PtAlCu2 (I-4m2)

This crystal was built from PtAgCu2 (I-4m2; itself made from Cu by substitution) by replacing Ag by Al.

The geometry is from PBEsol (420 eV cutoff) under symmetry constraints. Values from the machine-learned potential MACE-MPA-0 follow a separate relaxation.

Computing times, on virtual CPUs of a shared Intel Xeon (Granite Rapids) server
Method | k-points | One run
PBEsol | 14×14×14 | 2.2 min on 1 CPU
r2SCAN | 14×14×14 | 2.4 min on 1 CPU
MACE-MPA-0 | n/a | under 1 s on 1 CPU
One run is the wall time to compute the 4-atom cell from scratch, at fixed geometry with those k-points, plus any analysis of its bands, orbitals and charges, which differs between methods.

The plasma energy is the unscreened one, from the bands' slopes on the Fermi surface, which was sampled on a fine grid of its own, and not on the k-mesh. It is not the plasmon's energy, which is shifted by transitions between bands. Among metals that have been measured, Drude fits to optical data mostly come within 10% of such values for simple and noble metals. They are up to about 40% lower for transition metals and their compounds, and lower still for strongly correlated ones. The mean over directions is a root mean square. Spin-orbit coupling can matter with Pt: in tests on metals with 5d elements, it lowered the plasma energy by 5% typically and 17% at most. The resistivity is only the part that phonons cause in a perfect, ordered crystal, by the Boltzmann equation with harmonic phonons and no thermal expansion. In tests, half of 39 compounds measured 1.2 to 2 times PBEsol's, in part from their defects. A third measured more, carbides often several times as much, and a few somewhat less. Spin-orbit coupling is left out, and can matter with Pt: in tests with Ta, W, Re, Ir and Pt, leaving it out put the resistivity 4 to 36% low. The mean over directions is the inverse of the mean conductivity, and is near a polycrystal's value.

Property | PBEsol | MACE-MPA-0
Formation energy (eV/atom) | −0.486 | −0.490
Volume per atom (Å³) | 12.86 | 13.31
Resistivity from phonons at 300 K (mean over directions), in μΩ cm | 6.68 | n/a
Drude plasma energy (mean over directions), in eV | 6.89 | n/a

It has no band gap in PBEsol.

At 0 K, PBEsol finds no imaginary vibration in a supercell of 108 atoms.

data_PtAlCu2
_symmetry_space_group_name_H-M 'I-4m2'
_symmetry_Int_Tables_number 119
_cell_length_a 3.737
_cell_length_b 3.737
_cell_length_c 7.366
_cell_angle_alpha 90
_cell_angle_beta 90
_cell_angle_gamma 90
loop_
_atom_site_label
_atom_site_fract_x
_atom_site_fract_y
_atom_site_fract_z
Cu1 0 0 0.5
Cu2 0 0.5 0.25
Al1 0.5 0 0.25
Pt1 0 0 0